Computed properties of Rb2Na2Ag2SbP (Pm)

Rb2Na2Ag2SbP was modelled from RbNaCuP (P21/m) by replacing 50% of the P by Sb in an ordered pattern, then replacing Cu by Ag.

Method
The geometry is from PBEsol (GPAW, 550 eV cutoff) under symmetry constraints. Single-point runs followed with the hybrid HSE06 (VASP). Values from the machine-learned potential PET-MAD-S 1.6+D3(BJ) follow a separate relaxation.

Computing times, on virtual CPUs of a shared Intel Xeon server
Method | k-points | One run
PBEsol (GPAW) | 5×5×4 | 4.3 min on 2 CPUs
B1WC (VASP) | 3×3×2 | not given
HSE06 (VASP) | 3×3×2 | not given
PET-MAD-S 1.6+D3(BJ) | n/a | under 1 s on 1 CPU
One run is the wall time to compute the 8-atom cell from scratch, at fixed geometry with those k-points, plus any analysis of its bands, orbitals and charges, which differs between methods.

Spin-orbit coupling is left out of the properties listed below, though the crystal holds Sb. The formation energy's elemental references include orthorhombic P. Optical values are for the mean permittivity over polarisations, from direct transitions, broadened by 0.1 eV or more, and lack excitons, local fields and phonons. They have a k-mesh of their own (8×8×6), which can leave them a few per cent off. For HSE06 they come from the transitions of PBEsol, all moved by the difference between the direct gaps, which can jump by a few tenths of an eV where that gap changes its k-point or its bands. The onset of absorption is not the band gap. In tests on known crystals, it was typically 23% too low in PBEsol and 8% too low in r2SCAN, but 9% too high with the hybrid HSE06.

Structure
data_Rb2Na2Ag2SbP
_symmetry_space_group_name_H-M 'Pm'
_symmetry_Int_Tables_number 6
_cell_length_a 5.919
_cell_length_b 5.743
_cell_length_c 6.918
_cell_angle_alpha 90
_cell_angle_beta 105.04
_cell_angle_gamma 90
loop_
_atom_site_label
_atom_site_fract_x
_atom_site_fract_y
_atom_site_fract_z
Na1 0.8105 0.5 0.5236
Na2 0.1844 0 0.5156
Sb1 0.2151 0.5 0.2904
P1 0.7754 0 0.7034
Ag1 0.9923 0.2465 0.9715
Rb1 0.4495 0.5 0.8245
Rb2 0.5805 0 0.1993

Properties
Property | Method and value
Band gap (eV) | PBEsol gives 0.71, HSE06 gives 1.28
Formation energy (eV/atom) | PBEsol gives −0.314, PET-MAD-S 1.6+D3(BJ) gives −0.422
Volume per atom (Å³) | PBEsol gives 28.39, PET-MAD-S 1.6+D3(BJ) gives 28.01
Onset of strong absorption (10 per μm), in eV | PBEsol gives 1.45, HSE06 gives 1.94

In PBEsol the gap is indirect; the valence edge is mainly Ag d and Sb p.

Stability
At 0 K, PET-MAD-S 1.6+D3(BJ) finds no imaginary vibration in a supercell of 64 atoms.